Computed properties of IrCo2GeSi2 (Amm2)

The starting structure is that of CoSi (Pm-3m), with 1/3 of the Si replaced by Ge and 1/3 of the Co replaced by Ir in one ordered arrangement.

The geometry is from PBEsol (our DFT code, 420 eV cutoff) under symmetry constraints. Single-point runs followed with MS-PBEl (VASP). Values from the hybrid HSE06 (our DFT code) and the machine-learned potential PET-OMat-S follow a separate relaxation.

Computing times, on virtual CPUs of a shared AMD EPYC server
Method | k-points | One run
PBEsol (our DFT code) | 14×10×10 | 2.4 min on 1 CPU
MS-PBEl (VASP) | 14×10×10 | not given
r2SCAN (our DFT code) | 14×10×10 | 2.3 min on 1 CPU
HSE06 (our DFT code) | 11×8×8 | 2.5 min on 12 CPUs
RPA@PBEsol (VASP) | n/a | not given
PET-OMat-S | n/a | 1 s on 1 CPU
PBEsol+DMFT (w2dynamics) | 12×10×10 | not given
One run is the wall time to compute the 6-atom cell from scratch, at fixed geometry with those k-points, plus any analysis of its bands, orbitals and charges, which differs between methods. The RPA's time for a cell covers about twenty starts of its program, on the primitive cell and several k-meshes, which count as one run. DMFT's k-points and times are for primitive cells, which can have fewer atoms, and one run covers its bands and all the iterations of its loop.

A machine-learned potential finds that this structure, once disturbed, distorts and gains at least 34 meV per atom. HSE06 tends to make a metal's bands too wide and its moments too large, so a GGA is often nearer to measurement. MS-PBEl is a meta-GGA “made simple”, meant for molecules on metals. The density of states is a broadened average over interpolated bands, and can be 20% or more from the value at the Fermi level itself. The spins were started parallel, and another order may lie lower.

Orthorhombic, Amm2 (No. 38), with a = 2.792 Å, b = 4.077 Å, c = 12.557 Å
Si 2b (1/2, 0, 0.1676), 2b (1/2, 0, 0.4907)
Co 2a (0, 0, 0.0137), 2a (0, 0, 0.3205)
Ge 2b (1/2, 0, 0.8486)
Ir 2a (0, 0, 0.6590)

Method | Formation energy (eV/atom) | Spin moment per atom (μB) | Volume per atom (Å³) | Density of states at E_F (states/eV per atom)
PBEsol | −0.325 | 0.07 | 11.91 | 0.62
HSE06 | n/a | 0.45 | n/a | 0.23
PET-OMat-S | −0.235 | n/a | 12.37 | n/a
MS-PBEl | n/a | 0.21 | n/a | 0.53

It has no band gap in PBEsol, and the states at the Fermi level are mainly Co d. It has none in HSE06 either. Dynamical mean-field theory (PBEsol+DMFT in w2dynamics; U = 7.3 eV and J = 0.88 eV on Co d) describes the paramagnet at 600 K. Such results depend on U and J. The paramagnet is a Fermi liquid. It has a mass enhancement of 1.3 and no large unscreened d moment.

At 0 K, PET-OMat-S finds it unstable, with imaginary vibration at the zone centre (down to 46i cm⁻¹). The RPA's numerical error is about 5 meV per atom in a crystal with a clear gap and 15 in one without (40 in a magnetic metal), or at times three times that, so it doesn't resolve smaller differences. Its formation energies count from magnetic elements whose own energies can be 0.1 to 0.2 eV per atom off. In RPA@PBEsol (VASP), at the PBEsol geometry and so with some strain energy, this crystal's formation energy from the elements is −0.124 eV/atom.